Relaxed structures: La4PdPt3Si4

The Pt and Pd atoms of La4PdPt3Si4 were arranged in different patterns on the sites that they share. All patterns used one cell of 24 atoms with 8 of these sites, and the atoms and the lattice relaxed.

La4PdPt3Si4 (P1), C2 order, relaxed in r2SCAN (VASP):
24
Lattice="-7.9039 0.0063 -0.0007 2.293 -5.5571 -6.0474 2.3196 -5.6213 6.0497" pbc="T T T"
Si -2.746 -6.012 -4.537
Pt -0.488 -5.08 -4.536
La -4.454 -8.351 -3.018
Si 1.203 -6.003 -3.042
Pt -4.43 -5.086 -3.032
Si -1.616 -8.837 -1.51
Pd 0.678 -7.887 -1.511
La -1.654 -5.582 -1.512
Si -3.922 -3.248 -1.511
Pd -1.628 -2.298 -1.512
Si 2.377 -8.852 0.022
Pt -3.275 -7.89 0.008
La -5.593 -5.591 -0.004
Si 0.071 -3.263 0.021
Pt -5.582 -2.301 0.007
La -7.899 -0.002 -0.005
La -0.5 -8.393 1.514
Si -2.733 -6.044 1.512
Pt -0.475 -5.112 1.513
La -2.806 -2.804 1.512
La -4.441 -8.383 3.031
Si 1.216 -6.035 3.006
Pt -4.417 -5.119 3.017
La -1.641 -5.614 4.537

La4PdPt3Si4 (P1), C2 order, relaxed in PBEsol (VASP):
24
Lattice="-7.8334 0.0004 0.0007 2.2695 -5.5003 -5.9866 2.2937 -5.5579 5.9826" pbc="T T T"
Si -2.725 -5.954 -4.49
Pt -0.485 -5.029 -4.49
La -4.416 -8.274 -2.992
Si 1.188 -5.952 -3.007
Pt -4.397 -5.038 -2.999
Si -1.597 -8.741 -1.498
Pd 0.666 -7.805 -1.499
La -1.647 -5.526 -1.498
Si -3.879 -3.212 -1.496
Pd -1.616 -2.276 -1.497
Si 2.342 -8.751 0.01
Pt -3.254 -7.811 0.003
La -5.547 -5.532 -0.004
Si 0.061 -3.222 0.012
Pt -5.536 -2.282 0.005
La -7.829 -0.003 -0.002
La -0.503 -8.306 1.494
Si -2.713 -5.982 1.494
Pt -0.473 -5.058 1.494
La -2.784 -2.777 1.496
La -4.404 -8.302 2.993
Si 1.2 -5.981 2.977
Pt -4.385 -5.067 2.986
La -1.634 -5.555 4.487

La4PdPt3Si4 (P1), P1 order, relaxed in PBEsol (VASP):
24
Lattice="-7.8328 0.002 0.0077 2.2775 -5.5158 -5.9991 2.2876 -5.5432 5.9709" pbc="T T T"
Si -2.724 -5.957 -4.515
Pt -0.484 -5.031 -4.513
La -4.415 -8.269 -3.015
Si 1.194 -5.948 -3.028
Pt -4.386 -5.032 -3.007
Si -1.595 -8.725 -1.519
Pd 0.669 -7.8 -1.526
La -1.641 -5.511 -1.524
Si -3.867 -3.194 -1.509
Pt -1.619 -2.271 -1.504
Si 2.347 -8.736 -0.021
Pt -3.251 -7.795 -0.026
La 2.279 -5.523 -0.03
Si 0.056 -3.202 -0.016
Pt -5.532 -2.278 -0.006
La -0.505 -8.298 1.471
Si -2.71 -5.974 1.469
Pt -0.472 -5.034 1.472
La -2.771 -2.752 1.479
La 3.418 -8.293 2.96
Si 1.18 -5.981 2.964
Pd -4.395 -5.044 2.965
La -1.634 -5.529 4.471
La 2.282 -5.535 5.961

La4PdPt3Si4 (Cc), relaxed in PBEsol (VASP):
{"group": "Cc", "cell": {"a": 11.964, "b": 11.97, "c": 7.831, "beta": 112.43}, "sites": [["La", "4a", 0.1873, 0.3122, 0.9993], ["La", "4a", 0.1878, 0.1871, 0.4999], ["La", "4a", 0.4367, 0.0621, 0.9991], ["La", "4a", 0.4379, 0.4374, 0.5009], ["Pd", "4a", 0.2316, 0.4375, 0.6741], ["Pt", "4a", 0.2305, 0.0629, 0.1737], ["Pt", "4a", 0.4807, 0.3128, 0.1747], ["Pt", "4a", 0.4808, 0.1881, 0.6729], ["Si", "4a", 0.1459, 0.4367, 0.3365], ["Si", "4a", 0.147, 0.0628, 0.838], ["Si", "4a", 0.397, 0.1877, 0.3382], ["Si", "4a", 0.398, 0.3116, 0.8392]]}

La4PdPt3Si4 (P1), Cm order, relaxed in r2SCAN (VASP):
24
Lattice="-7.9031 0.0089 -0.0042 2.2936 -5.5589 -6.0455 2.3222 -5.6205 6.0553" pbc="T T T"
Si -2.748 -5.999 -4.549
Pt -0.484 -5.068 -4.546
La -4.446 -8.343 -3.038
Si 1.207 -6 -3.043
Pt -4.424 -5.077 -3.026
Si -1.613 -8.825 -1.518
Pd 0.675 -7.878 -1.518
La -1.65 -5.56 -1.528
Si -3.895 -3.219 -1.527
Pt -1.631 -2.288 -1.523
Si 2.372 -8.834 0.006
Pt -3.28 -7.874 -0.018
La -5.592 -5.563 -0.015
Si 0.06 -3.221 -0.02
Pt -5.571 -2.298 -0.004
La -0.501 -8.388 1.511
Si -2.76 -6.046 1.505
Pd -0.472 -5.099 1.504
La -2.797 -2.781 1.495
La 3.465 -8.393 3.024
Si 1.226 -6.055 3.029
Pt -4.427 -5.095 3.005
La -1.648 -5.608 4.534
La 2.318 -5.613 6.047

La4PdPt3Si4 (P1), Cm order, relaxed in PBEsol (VASP):
24
Lattice="-7.8328 0.0021 -0.0004 2.2713 -5.5052 -5.9871 2.2939 -5.5539 5.9833" pbc="T T T"
Si -2.728 -5.944 -4.506
Pt -0.483 -5.02 -4.502
La -4.408 -8.264 -3.009
Si 1.191 -5.946 -3.012
Pt -4.393 -5.031 -2.998
Si -1.593 -8.731 -1.509
Pd 0.665 -7.796 -1.511
La -1.643 -5.507 -1.516
Si -3.864 -3.191 -1.512
Pt -1.618 -2.268 -1.508
Si 2.34 -8.737 -0.009
Pt -3.256 -7.795 -0.022
La -5.543 -5.511 -0.015
Si 0.055 -3.194 -0.018
Pt -5.529 -2.279 -0.005
La -0.506 -8.3 1.487
Si -2.729 -5.979 1.485
Pd -0.471 -5.044 1.483
La -2.778 -2.754 1.477
La 3.424 -8.298 2.979
Si 1.205 -5.984 2.985
Pt -4.391 -5.043 2.971
La -1.642 -5.547 4.481
La 2.288 -5.545 5.973
